Relaxed structures: ZnGa2O4

In ZnGa2O4, every Ga atom was replaced by Al, Sc or In. Each began in the structure of ZnGa2O4, and the atoms and the lattice relaxed within its symmetry.

ZnGa2O4 (Fd-3m), relaxed in LDA (GPAW):
{"group": "Fd-3m", "origin": 2, "cell": {"a": 8.293}, "sites": [["Ga", "16c", 0, 0, 0], ["O", "32e", 0.0101, 0.0101, 0.2399], ["Zn", "8b", 0.125, 0.125, 0.625]]}

ZnSc2O4 (Fd-3m), relaxed in PBEsol (VASP):
{"group": "Fd-3m", "origin": 2, "cell": {"a": 8.711}, "sites": [["O", "32e", 0.0088, 0.0088, 0.2412], ["Sc", "16c", 0, 0, 0], ["Zn", "8b", 0.125, 0.125, 0.625]]}

ZnIn2O4 (Fd-3m), relaxed in LDA (GPAW):
{"group": "Fd-3m", "origin": 2, "cell": {"a": 8.807}, "sites": [["In", "16c", 0, 0, 0], ["O", "32e", 0.0052, 0.0052, 0.2448], ["Zn", "8b", 0.125, 0.125, 0.625]]}

ZnAl2O4 (Fd-3m), held on the lattice of ZnGa2O4, relaxed in PBEsol (VASP):
{"group": "Fd-3m", "origin": 2, "cell": {"a": 8.352}, "sites": [["Al", "16c", 0, 0, 0], ["O", "32e", 0.015, 0.015, 0.235], ["Zn", "8b", 0.125, 0.125, 0.625]]}

ZnAl2O4 (Fd-3m), held on the lattice of ZnGa2O4, relaxed in LDA (GPAW):
{"group": "Fd-3m", "origin": 2, "cell": {"a": 8.293}, "sites": [["Al", "16c", 0, 0, 0], ["O", "32e", 0.0144, 0.0144, 0.2356], ["Zn", "8b", 0.125, 0.125, 0.625]]}
